Crystal record: K2PbSeTe (P21/m)

The starting structure is a calculated one from the Alexandria database (agm005001783).

How was it computed?
HSE06: hybrid DFT (our DFT code), gave the structure
r2SCAN: meta-GGA DFT (our DFT code), relaxed for itself
r2SCAN+rVV10+SOC: meta-GGA DFT (our DFT code), at the HSE06 geometry
PET-MAD-S 1.6: machine-learned potential, relaxed for itself

Computing times, on virtual CPUs of a shared AMD EPYC server
Method | k-points | One run
HSE06 (our DFT code) | 3×6×3 | 51 s on 4 CPUs
HSE06 (VASP) | 2×4×2 | not given
r2SCAN (our DFT code) | 3×6×3 | 79 s on 1 CPU
r2SCAN+rVV10+SOC (our DFT code) | 3×6×3 | 64 s on 4 CPUs
TASK (VASP) | 3×6×3 | not given
HSEsol (our DFT code) | 2×3×2 | 92 s on 1 CPU
PET-MAD-S 1.6 | n/a | under 1 s on 1 CPU
One run is the wall time to compute the 10-atom cell from scratch, at fixed geometry with those k-points, plus any analysis of its bands, orbitals and charges, which differs between methods. Semilocal runs correct the energies, forces and stresses of HSE06 (VASP) for a coarse k-mesh, and a single run's time leaves them out.

Where are the atoms?
{"space_group": "P21/m (No. 11)", "abc_angstrom": [9.46, 4.578, 9.918], "angles": [90, 103.07, 90], "sites": [["K", "2e", 0.1385, 0.75, 0.4007], ["K", "2e", 0.7025, 0.25, 0.1054], ["Se", "2e", 0.2131, 0.25, 0.6546], ["Te", "2e", 0.3522, 0.25, 0.1854], ["Pb", "2e", 0.4904, 0.25, 0.6325]]}

What is known of its stability?
At 0 K, PBEsol in our DFT code finds no imaginary vibration at the zone centre, though PET-MAD-S 1.6 finds a vibration that is very soft or unstable.

What does the calculation predict?
Property | HSE06 | r2SCAN | r2SCAN+rVV10+SOC | PET-MAD-S 1.6
Band gap (eV) | 1.58 | 1.36 | 1.14 | n/a
Formation energy (eV/atom) | −0.925 | −1.006 | n/a | −1.025
Volume per atom (Å³) | 41.84 | 41.33 | n/a | 41.30
Harmonic-mean electron mass (m_e) | n/a | 0.400 | 0.433 | n/a
Harmonic-mean hole mass (m_e) | n/a | 0.71 | 0.76 | n/a
Highest TO phonon at Γ (cm⁻¹) | n/a | n/a | n/a | 192

In HSE06 the gap is indirect.